Computed properties of MgCd3Ta2Pd18 (I4mm)

This crystal was derived from Mg2TaPd9 (P4/mmm) by replacing 75% of the Mg by Cd in an ordered pattern.

How was it computed?
We optimised the atoms and lattice with plane-wave r2SCAN in our DFT code, keeping the symmetry. We then ran the hybrid HSE06 (our DFT code) on the result. For comparison we relaxed it with PBEsol (our DFT code).

Computing times, on virtual CPUs of a shared AMD EPYC server
Method | k-points | One run
r2SCAN (our DFT code) | 6×6×6 | 3.9 min on 2 CPUs
r2SCAN (VASP) | 6×6×6 | not given
PBEsol (our DFT code) | 6×6×6 | 2.4 min on 2 CPUs
r2SCAN+D3(BJ)-ATM (our DFT code) | 6×6×6 | 2.4 min on 2 CPUs
HSE06 (our DFT code) | 6×6×6 | 2.5 min on 16 CPUs
One run is the wall time to compute the 24-atom cell from scratch, at fixed geometry with those k-points, plus any analysis of its bands, orbitals and charges, which differs between methods.

HSE06 tends to make a metal's bands too wide and its moments too large, so a GGA is often nearer to measurement. The density of states is a broadened average over interpolated bands, and can be 20% or more from the value at the Fermi level itself.

What does the calculation predict?
Property | Method and value
Formation energy (eV/atom) | r2SCAN gives −0.430, PBEsol gives −0.419
Volume per atom (Å³) | r2SCAN gives 15.57, PBEsol gives 15.23
Density of states within 0.4 eV of E_F (states/eV per atom) | r2SCAN gives 0.64, HSE06 gives 0.42, PBEsol gives 0.71

It has no band gap in r2SCAN, and the states at the Fermi level are mainly Pd d. It has none in HSE06 either.

What is known of its stability?
At 0 K, the machine-learned potential MACE-MPA-0 finds no imaginary vibration at the zone centre.

Where are the atoms?
{"space_group": "I4mm (No. 107)", "abc_angstrom": [5.578, 5.578, 24.022], "angles": [90, 90, 90], "sites": [["Cd", "2a", 0, 0, 0.1672], ["Cd", "2a", 0, 0, 0.6672], ["Cd", "2a", 0, 0, 0.3332], ["Mg", "2a", 0, 0, 0.8327], ["Pd", "4b", 0, 0.5, 0.4995], ["Pd", "8c", 0.2516, 0.2516, 0.2512], ["Pd", "4b", 0, 0.5, 0.1637], ["Pd", "4b", 0, 0.5, 0.3368], ["Pd", "8c", 0.2501, 0.2501, 0.0782], ["Pd", "8c", 0.2507, 0.2507, 0.4207], ["Ta", "2a", 0, 0, 0.9992], ["Ta", "2a", 0, 0, 0.5]]}